Relaxed structures: V4IrNi3

Hydrostatic pressure was applied to V4IrNi3. The atoms and the lattice relaxed at each pressure.

V4IrNi3 (R-3m), spin-polarized, unstable to distortion according to a learned potential, relaxed in PBEsol:
{"group": "R-3m", "cell": {"a": 4.107, "c": 20.135}, "sites": [["Ir", "3b", 0, 0, 0.5], ["Ni", "3a", 0, 0, 0], ["Ni", "6c", 0, 0, 0.2338], ["V", "6c", 0, 0, 0.1124], ["V", "6c", 0, 0, 0.3685]]}

V4IrNi3 (R-3m), at 1.5 GPa, spin-polarized, relaxed in PBEsol:
{"group": "R-3m", "cell": {"a": 4.099, "c": 20.086}, "sites": [["Ir", "3b", 0, 0, 0.5], ["Ni", "3a", 0, 0, 0], ["Ni", "6c", 0, 0, 0.2339], ["V", "6c", 0, 0, 0.1124], ["V", "6c", 0, 0, 0.3684]]}

V4IrNi3 (R-3m), at 1.5 GPa, spin-polarized, relaxed in r2SCAN (doubtful):
{"group": "R-3m", "cell": {"a": 4.148, "c": 20.104}, "sites": [["Ir", "3b", 0, 0, 0.5], ["Ni", "3a", 0, 0, 0], ["Ni", "6c", 0, 0, 0.2341], ["V", "6c", 0, 0, 0.113], ["V", "6c", 0, 0, 0.3676]]}

V4IrNi3 (R-3m), at 3 GPa, spin-polarized, relaxed in PBEsol:
{"group": "R-3m", "cell": {"a": 4.091, "c": 20.039}, "sites": [["Ir", "3b", 0, 0, 0.5], ["Ni", "3a", 0, 0, 0], ["Ni", "6c", 0, 0, 0.234], ["V", "6c", 0, 0, 0.1124], ["V", "6c", 0, 0, 0.3683]]}

V4IrNi3 (R-3m), at 3 GPa, spin-polarized, relaxed in r2SCAN (doubtful):
{"group": "R-3m", "cell": {"a": 4.139, "c": 20.055}, "sites": [["Ir", "3b", 0, 0, 0.5], ["Ni", "3a", 0, 0, 0], ["Ni", "6c", 0, 0, 0.2342], ["V", "6c", 0, 0, 0.113], ["V", "6c", 0, 0, 0.3676]]}

V4IrNi3 (R-3m), at 4.5 GPa, spin-polarized, relaxed in PBEsol:
{"group": "R-3m", "cell": {"a": 4.083, "c": 19.994}, "sites": [["Ir", "3b", 0, 0, 0.5], ["Ni", "3a", 0, 0, 0], ["Ni", "6c", 0, 0, 0.2341], ["V", "6c", 0, 0, 0.1124], ["V", "6c", 0, 0, 0.3683]]}

V4IrNi3 (R-3m), at 4.5 GPa, spin-polarized, relaxed in r2SCAN (doubtful):
{"group": "R-3m", "cell": {"a": 4.13, "c": 20.009}, "sites": [["Ir", "3b", 0, 0, 0.5], ["Ni", "3a", 0, 0, 0], ["Ni", "6c", 0, 0, 0.2343], ["V", "6c", 0, 0, 0.113], ["V", "6c", 0, 0, 0.3675]]}

V4IrNi3 (R-3m), at 6 GPa, spin-polarized, relaxed in PBEsol:
{"group": "R-3m", "cell": {"a": 4.076, "c": 19.95}, "sites": [["Ir", "3b", 0, 0, 0.5], ["Ni", "3a", 0, 0, 0], ["Ni", "6c", 0, 0, 0.2342], ["V", "6c", 0, 0, 0.1123], ["V", "6c", 0, 0, 0.3682]]}

V4IrNi3 (R-3m), at 6 GPa, spin-polarized, relaxed in r2SCAN (doubtful):
{"group": "R-3m", "cell": {"a": 4.121, "c": 19.965}, "sites": [["Ir", "3b", 0, 0, 0.5], ["Ni", "3a", 0, 0, 0], ["Ni", "6c", 0, 0, 0.2344], ["V", "6c", 0, 0, 0.113], ["V", "6c", 0, 0, 0.3674]]}
